Relaxed structures: Sc3InN4

The amount of C in Sc3InN4 was varied, by putting it in place of one N atom (next to 1 In and 5 Sc) in cells of 32, 16 and 8 atoms. In each cell the atoms and the lattice relaxed.

C substituting for N (next to 1 In and 5 Sc) in Sc3InN4 (Cmmm), 6.25% C, spin-polarized, relaxed in PBEsol (VASP):
{"group": "Fmm2", "cell": {"a": 6.425, "b": 12.761, "c": 18.15}, "sites": [["C", "4a", 0, 0, 0.3724], ["In", "4a", 0, 0, 0.498], ["In", "4a", 0, 0, 0.9999], ["In", "8c", 0, 0.2492, 0.2498], ["N", "4a", 0, 0, 0.1283], ["N", "4a", 0, 0, 0.6277], ["N", "4a", 0, 0, 0.8718], ["N", "8c", 0, 0.2499, 0.8786], ["N", "8c", 0, 0.25, 0.6217], ["N", "16e", 0.2478, 0.1305, 0.0011], ["N", "16e", 0.2488, 0.1211, 0.7496], ["Sc", "4a", 0, 0, 0.2492], ["Sc", "4a", 0, 0, 0.7498], ["Sc", "8c", 0, 0.2495, 0.5006], ["Sc", "16e", 0.2477, 0.1259, 0.8751], ["Sc", "16e", 0.2496, 0.125, 0.6246]]}

C substituting for N (next to 1 In and 5 Sc) in Sc3InN4 (Cmmm), 12.5% C, relaxed in PBEsol (VASP):
16
Lattice="-6.406 0 0 3.203 -4.5257 3.2275 3.203 4.5257 3.2275" pbc="T T T"
Sc -1.591 -2.257 1.624
Sc 1.591 -2.257 1.624
N -4.738 -0.012 1.608
N -1.668 -0.012 1.608
Sc 0 -4.516 3.227
N 0 -2.31 3.227
N 3.203 -2.211 3.227
In 0 0.039 3.227
Sc 3.203 -0.004 3.227
N 3.203 2.198 3.227
C 0 2.307 3.227
In 3.203 4.52 3.227
Sc -1.591 -2.257 4.831
Sc 1.591 -2.257 4.831
N 1.668 -0.012 4.847
N 4.738 -0.012 4.847

C substituting for N (next to 1 In and 5 Sc) in Sc3InN4 (Cmmm), 25% C, relaxed in PBEsol (VASP):
8
Lattice="0 0 3.2292 3.2428 -4.5332 0 3.2428 4.5332 0" pbc="T T T"
In 3.243 -4.496 0
C 3.243 -2.238 0
Sc 3.243 0.003 0
N 3.243 2.222 0
N 1.707 -0.026 1.615
N 4.778 -0.026 1.615
Sc 1.662 2.281 1.615
Sc 4.824 2.281 1.615
